Trigonal InBNP from first principles

The starting structure is that of BN (F-43m), with half of the B replaced by In and half of the N replaced by P in one ordered arrangement.

Method
We optimised the atoms and lattice with plane-wave PBEsol in our DFT code, keeping the symmetry. We then ran the hybrid HSE06 (our DFT code) and r2SCAN (VASP) on the result. For comparison we relaxed it with the machine-learned potential PET-OMat-S.

Computing times, on virtual CPUs of a shared Intel Xeon (Granite Rapids) server
Method | k-points | One run
PBEsol (our DFT code) | 12×12×12 | 52 s on 1 CPU
r2SCAN (VASP) | 12×12×12 | not given
HSE06 (our DFT code) | 7×7×7 | 2.5 min on 1 CPU
PET-OMat-S | n/a | under 1 s on 1 CPU
One run is the wall time to compute the 4-atom cell from scratch, at fixed geometry with those k-points, plus any analysis of its bands, orbitals and charges, which differs between methods.

The formation energy's elemental references include orthorhombic P.

Structure
The crystal is trigonal (R3m). Its primitive cell in extended XYZ format, in Å:
4
Lattice="1.6789 2.908 0 -1.6789 2.908 0 0 -1.9387 5.6239" pbc="T T T"
B 0 1.939 3.055
N 0 1.939 4.576
P 0 0 2.361
In 0 3.877 5.474

In has 3 N at 2.14 and 1 P at 2.51 Å; B has 1 N at 1.52 and 3 P at 2.06 Å.

Properties
Property | Method and value
Band gap (eV) | PBEsol gives 0.00, HSE06 gives 0.89, r2SCAN gives 0.30
Formation energy (eV/atom) | PBEsol gives −0.212, PET-OMat-S gives −0.194
Volume per atom (Å³) | PBEsol gives 13.73, PET-OMat-S gives 14.11
Bulk modulus (GPa) | PBEsol gives 136, PET-OMat-S gives 122
Harmonic-mean electron mass (m_e) | r2SCAN gives 0.156
Harmonic-mean hole mass (m_e) | r2SCAN gives 0.25
Shear modulus (GPa) | PBEsol gives 76, PET-OMat-S gives 66
Highest TO phonon at Γ (cm⁻¹) | PBEsol gives 953, PET-OMat-S gives 947

It has no band gap in PBEsol.

Stability
At 0 K, PBEsol finds no imaginary vibration at the zone centre.